Crystal record: Ba5MoMn4O15 (Cmmm)

The starting structure is that of Ba5Ti4MoO15 (Cmmm), with Ti replaced by Mn.

Method
VASP relaxed the atoms and the lattice in PBE+U, with PBE PAW potentials (O, Mn_pv, Mo_pv, Ba_sv_GW), a 520 eV cutoff, Gaussian smearing of 0.05 eV, U = 3.9 eV on Mn d, U = 4.38 eV on Mo d and 6×4×4 k-points along the computed cell's own vectors. r2SCAN was run once at that geometry, with no U, from the same starting spins. The spins are collinear and spin–orbit coupling is left out, so no moment has an orbital part. An atom's moment is the part within a sphere round it, so the atoms' moments needn't add up to the cell's. In a test, such moments on V to Ni lay typically 0.2 to 0.4 μB from measured ordered moments. In a test, a search of spin orders like the one below ended with antiparallel spins for three in four known antiferromagnets, and with parallel ones for seven in eight ferromagnets.

Computing times, on virtual CPUs of a shared Intel Xeon server
Method | k-points | Work | Runs | Total CPU time
PBE+U (VASP) | 6×4×4 | 1 cell of 25 atoms, relaxed | 5 | 8.3 h
r2SCAN (VASP) | 6×4×4 | 1 cell of 25 atoms, fixed geometry | 1 | 2.7 h
A total includes any relaxation, mostly from another method's geometry, and further runs for band edges, spin states, other properties or references, whose cells and meshes can differ.

In a metal, r2SCAN tends to overstate moments. The PBE+U formation energy is against the pure elements, each relaxed by the same method but with no U on Mn or Mo. It includes the fitted corrections of Wang et al. (2021) that the Materials Project uses: −0.687 eV for each O, −1.668 eV for each Mn and −3.202 eV for each Mo. In a test on known compounds, such values lay typically 0.05 eV per atom from measured enthalpies, and over 0.18 in one case of ten. It doesn't show whether the crystal is stable against other compounds.

Structure
The crystal is orthorhombic (Cmmm). Its 25-atom cell in fractional coordinates:
a, b, c = 3.982, 5.759, 14.776 Å; α, β, γ = 78.76°, 90°, 90°
O 0 0.5965 0.2961
O 0 0.1893 0.0925
O 0 0.8107 0.9075
O 0 0.4035 0.7039
O 0 0 0.5
O 0 0.5 0.5
O 0 0.1074 0.2961
O 0 0.7183 0.0925
O 0 0.2817 0.9075
O 0 0.8926 0.7039
O 0.5 0.8009 0.3982
O 0.5 0.404 0.1921
O 0.5 0 0
O 0.5 0.596 0.8079
O 0.5 0.1991 0.6018
Mn 0 0.6043 0.7914
Mn 0 0.2025 0.595
Mn 0 0.7975 0.405
Mn 0 0.3957 0.2086
Mo 0 0 0
Ba 0.5 0.2987 0.4026
Ba 0.5 0.8946 0.2108
Ba 0.5 0.5 0
Ba 0.5 0.1054 0.7892
Ba 0.5 0.7013 0.5974

Spin moments in μB, in the same order of atoms:
PBE+U: −0.11 −0.01 −0.01 −0.11 −0.13 −0.13 −0.11 −0.01 −0.01 −0.11 −0.12 −0.10 0.00 −0.10 −0.12 3.61 3.81 3.81 3.61 0.02 0.00 0.00 0.00 0.00 0.00
r2SCAN: −0.02 0.00 0.00 −0.02 −0.04 −0.04 −0.02 0.00 0.00 −0.02 −0.01 −0.01 0.00 −0.01 −0.01 3.31 3.56 3.56 3.31 0.02 0.00 0.00 0.00 0.00 0.00

Results
Net spin moment of the 25-atom cell: PBE+U gives 14.00 μB, r2SCAN gives 14.00 μB
Formation energy: PBE+U gives −2.529 eV/atom
Volume: PBE+U gives 13.29 Å³ per atom

In PBE+U the state given has parallel spins, and no gap or one of under 0.1 eV. Its spins started with sizes of 5 μB on Mn and 1 μB on Mo. The crystal was first relaxed from a start with parallel spins, and two other patterns of signs were then tried at that geometry. The first state is the one given. The nearest other had antiparallel spins that don't cancel, with a net moment of 7.67 μB for this cell, and lay 69 meV per atom of Mn above it. An order that wasn't tried may lie lower. The relaxation kept the symmetry of the atoms and their starting spins. Any distortions of under 0.02 Å were then averaged out.